Relaxed structures: Zn2InAl2

The outermost plane of In on both faces of a (100) film of Zn2InAl2 was replaced by Mg, Sn or Tl. The film has 25 atoms in its cell. They relaxed, at the in-plane lattice that an earlier step gave it.

A (100) film of Zn2InAl2, about 10 Å thick (on the ordered crystal's own axes), relaxed in PBEsol:
25
Lattice="11.5221 0 0 0 3.9652 0 0 0 20.9235" pbc="T T F"
Zn 1.215 1.983 6.428
Zn 10.307 1.983 6.428
Al 2.952 0 6.471
Al 8.57 0 6.471
In 5.761 1.983 6.634
In 0 0 8.438
Zn 4.551 0 8.54
Zn 6.971 0 8.54
Al 2.876 1.983 8.469
Al 8.646 1.983 8.469
Al 2.838 0 10.462
Al 8.684 0 10.462
Zn 1.194 1.983 10.462
In 5.761 1.983 10.462
Zn 10.328 1.983 10.462
Zn 4.551 0 12.383
Zn 6.971 0 12.383
In 0 0 12.486
Al 2.876 1.983 12.455
Al 8.646 1.983 12.455
In 5.761 1.983 14.289
Al 2.952 0 14.452
Al 8.57 0 14.452
Zn 1.215 1.983 14.496
Zn 10.307 1.983 14.496

A (100) film of Zn2InAl2, about 10 Å thick (on the ordered crystal's own axes), relaxed in r2SCAN:
25
Lattice="11.5221 0 0 0 3.9652 0 0 0 20.9235" pbc="T T F"
Zn 1.216 1.983 6.403
Zn 10.306 1.983 6.403
Al 2.937 0 6.484
Al 8.585 0 6.484
In 5.761 1.983 6.593
In 0 0 8.419
Zn 4.551 0 8.523
Zn 6.971 0 8.523
Al 2.878 1.983 8.459
Al 8.644 1.983 8.459
Al 2.852 0 10.462
Al 8.67 0 10.462
Zn 1.199 1.983 10.462
In 5.761 1.983 10.462
Zn 10.323 1.983 10.462
Zn 4.551 0 12.401
Zn 6.971 0 12.401
In 0 0 12.505
Al 2.878 1.983 12.464
Al 8.644 1.983 12.464
In 5.761 1.983 14.33
Al 2.937 0 14.44
Al 8.585 0 14.44
Zn 1.216 1.983 14.52
Zn 10.306 1.983 14.52

A (100) film of Zn2InAl2, about 10 Å thick (on the ordered crystal's own axes), with Mg for the outermost In, relaxed in PBEsol:
25
Lattice="11.5221 0 0 0 3.9652 0 0 0 21.0661" pbc="T T F"
Zn 1.211 1.983 6.493
Zn 10.312 1.983 6.493
Al 2.955 0 6.552
Al 8.567 0 6.552
Mg 5.761 1.983 7.021
In 0 0 8.502
Al 2.887 1.983 8.526
Al 8.635 1.983 8.526
Zn 4.55 0 8.614
Zn 6.972 0 8.614
Al 2.84 0 10.533
Al 8.683 0 10.533
Zn 1.195 1.983 10.533
In 5.761 1.983 10.533
Zn 10.328 1.983 10.533
Zn 4.55 0 12.452
Zn 6.972 0 12.452
Al 2.887 1.983 12.54
Al 8.635 1.983 12.54
In 0 0 12.564
Mg 5.761 1.983 14.046
Al 2.955 0 14.514
Al 8.567 0 14.514
Zn 1.211 1.983 14.573
Zn 10.312 1.983 14.573

A (100) film of Zn2InAl2, about 10 Å thick (on the ordered crystal's own axes), with Mg for the outermost In, relaxed in r2SCAN:
25
Lattice="11.5221 0 0 0 3.9652 0 0 0 21.0661" pbc="T T F"
Zn 1.21 1.983 6.48
Zn 10.312 1.983 6.48
Al 2.929 0 6.574
Al 8.593 0 6.574
Mg 5.761 1.983 7.074
In 0 0 8.484
Al 2.896 1.983 8.516
Al 8.626 1.983 8.516
Zn 4.546 0 8.603
Zn 6.976 0 8.603
Al 2.85 0 10.533
Al 8.672 0 10.533
Zn 1.201 1.983 10.533
In 5.761 1.983 10.533
Zn 10.321 1.983 10.533
Zn 4.546 0 12.463
Zn 6.976 0 12.463
In 0 0 12.582
Al 2.896 1.983 12.55
Al 8.626 1.983 12.55
Mg 5.761 1.983 13.992
Al 2.929 0 14.492
Al 8.593 0 14.492
Zn 1.21 1.983 14.586
Zn 10.312 1.983 14.586

A (100) film of Zn2InAl2, about 10 Å thick (on the ordered crystal's own axes), with Sn for the outermost In, relaxed in PBEsol:
25
Lattice="11.5221 0 0 0 3.9652 0 0 0 21.0661" pbc="T T F"
Al 2.901 0 6.532
Al 8.621 0 6.532
Zn 1.213 1.983 6.523
Zn 10.309 1.983 6.523
Sn 5.761 1.983 6.773
In 0 0 8.514
Zn 4.553 0 8.531
Zn 6.969 0 8.531
Al 2.911 1.983 8.528
Al 8.611 1.983 8.528
Al 2.926 0 10.533
Al 8.596 0 10.533
Zn 1.21 1.983 10.533
In 5.761 1.983 10.533
Zn 10.312 1.983 10.533
Zn 4.553 0 12.535
Zn 6.969 0 12.535
Al 2.911 1.983 12.538
Al 8.611 1.983 12.538
In 0 0 12.552
Sn 5.761 1.983 14.293
Al 2.901 0 14.534
Al 8.621 0 14.534
Zn 1.213 1.983 14.543
Zn 10.309 1.983 14.543

A (100) film of Zn2InAl2, about 10 Å thick (on the ordered crystal's own axes), with Sn for the outermost In, relaxed in r2SCAN:
25
Lattice="11.5221 0 0 0 3.9652 0 0 0 21.0661" pbc="T T F"
Al 2.846 0 6.54
Al 8.676 0 6.54
Zn 1.209 1.983 6.473
Zn 10.313 1.983 6.473
Sn 5.761 1.983 6.747
In 0 0 8.467
Zn 4.549 0 8.483
Zn 6.973 0 8.483
Al 2.91 1.983 8.509
Al 8.612 1.983 8.509
Al 2.97 0 10.533
Al 8.552 0 10.533
Zn 1.221 1.983 10.533
In 5.761 1.983 10.533
Zn 10.301 1.983 10.533
In 0 0 12.599
Zn 4.549 0 12.583
Zn 6.973 0 12.583
Al 2.91 1.983 12.558
Al 8.612 1.983 12.558
Sn 5.761 1.983 14.319
Al 2.846 0 14.526
Al 8.676 0 14.526
Zn 1.209 1.983 14.593
Zn 10.313 1.983 14.593

A (100) film of Zn2InAl2, about 10 Å thick (on the ordered crystal's own axes), with Tl for the outermost In, relaxed in PBEsol:
25
Lattice="11.5221 0 0 0 3.9652 0 0 0 21.0661" pbc="T T F"
Tl 5.761 1.983 6.446
Zn 1.213 1.983 6.513
Zn 10.309 1.983 6.513
Al 2.887 0 6.596
Al 8.635 0 6.596
In 0 0 8.495
Zn 4.56 0 8.609
Zn 6.962 0 8.609
Al 2.892 1.983 8.56
Al 8.631 1.983 8.56
Al 2.848 0 10.533
Al 8.674 0 10.533
Zn 1.193 1.983 10.533
In 5.761 1.983 10.533
Zn 10.329 1.983 10.533
Zn 4.56 0 12.457
Zn 6.962 0 12.457
Al 2.892 1.983 12.506
Al 8.631 1.983 12.506
In 0 0 12.571
Al 2.887 0 14.471
Al 8.635 0 14.471
Zn 1.213 1.983 14.553
Tl 5.761 1.983 14.62
Zn 10.309 1.983 14.553

A (100) film of Zn2InAl2, about 10 Å thick (on the ordered crystal's own axes), with Tl for the outermost In, relaxed in r2SCAN:
25
Lattice="11.5221 0 0 0 3.9652 0 0 0 21.0661" pbc="T T F"
Tl 5.761 1.983 6.328
Zn 1.211 1.983 6.476
Zn 10.311 1.983 6.476
Al 2.838 0 6.632
Al 8.684 0 6.632
In 0 0 8.459
Zn 4.559 0 8.587
Zn 6.963 0 8.587
Al 2.887 1.983 8.558
Al 8.635 1.983 8.558
Al 2.862 0 10.533
Al 8.66 0 10.533
Zn 1.195 1.983 10.533
In 5.761 1.983 10.533
Zn 10.327 1.983 10.533
Zn 4.559 0 12.479
Zn 6.963 0 12.479
Al 2.887 1.983 12.508
Al 8.635 1.983 12.508
In 0 0 12.607
Al 2.838 0 14.434
Al 8.684 0 14.434
Zn 1.211 1.983 14.59
Zn 10.311 1.983 14.59
Tl 5.761 1.983 14.738
